SrSn2 (Pnma)

This crystal was derived from BaSi2 (Pnma) by replacing Si by Sn, then replacing Ba by Sr.

We optimised the atoms and lattice with plane-wave PBEsol, keeping the symmetry. For comparison we relaxed it with the machine-learned potential PET-OMAD-S, r2SCAN and the hybrid HSE06.

Computing times, on virtual CPUs of a shared AMD EPYC server
Method | k-points | One run
PBEsol | 3×4×3 | 52 s on 2 CPUs
r2SCAN | 3×4×3 | 65 s on 2 CPUs
HSE06 | 3×4×3 | 87 s on 12 CPUs
HSE03 | 3×4×3 | 77 s on 12 CPUs
PET-OMAD-S | n/a | under 1 s on 1 CPU
One run is the wall time to compute the 24-atom cell from scratch, at fixed geometry with those k-points, plus any analysis of its bands, orbitals and charges, which differs between methods.

The density of states is a broadened average over interpolated bands, and can be 20% or more from the value at the Fermi level itself.

The crystal is orthorhombic, Pnma (No. 62), with a = 9.156 Å, b = 6.977 Å, c = 11.554 Å. Its sites are Sn 4c (0.182, 1/4, 0.5605), 4c (0.459, 1/4, 0.3826), 8d (0.181, 0.035, 0.3416); Sr 4c (0.018, 1/4, 0.8232), 4c (0.345, 1/4, 0.0887).

Property | Method and value
Formation energy (eV/atom) | PBEsol gives −0.544, PET-OMAD-S gives −0.534, r2SCAN gives −0.551, HSE06 gives −0.497
Volume per atom (Å³) | PBEsol gives 30.75, PET-OMAD-S gives 30.82, r2SCAN gives 33.44, HSE06 gives 33.43
Bulk modulus (GPa) | PET-OMAD-S gives 26, r2SCAN gives 27
Density of states within 0.4 eV of E_F (states/eV per atom) | PBEsol gives 0.33
Shear modulus (GPa) | PET-OMAD-S gives 13, r2SCAN gives 16
Debye temperature from elasticity (K) | PET-OMAD-S gives 155, r2SCAN gives 174

It has no band gap in PBEsol, and the states at the Fermi level are mainly Sn p.

At 0 K, PBEsol finds no imaginary vibration at the zone centre.